Tetragonal HfFe2PbSb from first principles

HfFe2PbSb was built from HfFe2InSb (I4mm; itself made from Co2ZrSi2 by substitution) by replacing In by Pb.

Method
PBE: plane-wave DFT (VASP), gave the structure
PET-OMat-S: machine-learned potential, relaxed for itself
LAK: meta-GGA DFT (VASP), at the PBE geometry

Computing times, on virtual CPUs of a shared server
Method | k-points | One run
PBE (VASP) | 9×9×3 | 2.9 min on 4 CPUs
LAK (VASP) | 9×9×3 | 38 min on 2 CPUs
PET-OMat-S | n/a | under 1 s on 1 CPU
One run is the wall time to compute the 10-atom cell from scratch, at fixed geometry with those k-points, plus any analysis of its bands, orbitals and charges, which differs between methods.

A machine-learned potential finds that this structure, once disturbed, distorts and gains at least 47 meV per atom. The density of states is a broadened average over interpolated bands, and can be 20% or more from the value at the Fermi level itself. Bulk HfFe2PbSb was computed with one antiparallel order, which can lower its symmetry. At its relaxed geometry under PBE, the parallel order ends within 15 meV per magnetic atom, so the true order is left open.

Structure
{"space_group": "I4mm (No. 107)", "abc_angstrom": [3.591, 3.591, 15.644], "angles": [90, 90, 90], "sites": [["Fe", "4b", 0, 0.5, 0.2402], ["Pb", "2a", 0, 0, 0.3851], ["Sb", "2a", 0, 0, 0.6122], ["Hf", "2a", 0, 0, 0.0222]]}

Stability
At 0 K, PET-OMat-S finds almost no stiffness against one strain. In PBE it is unstable against its elements.

Properties
Formation energy (eV/atom): PBE gives 0.244, PET-OMat-S gives 0.244
Volume per atom (Å³): PBE gives 20.17, PET-OMat-S gives 20.09
Density of states within 0.4 eV of E_F (states/eV per atom): PBE gives 0.83, LAK gives 0.56

It has no band gap in PBE, and the states at the Fermi level are mainly Fe d and Hf d.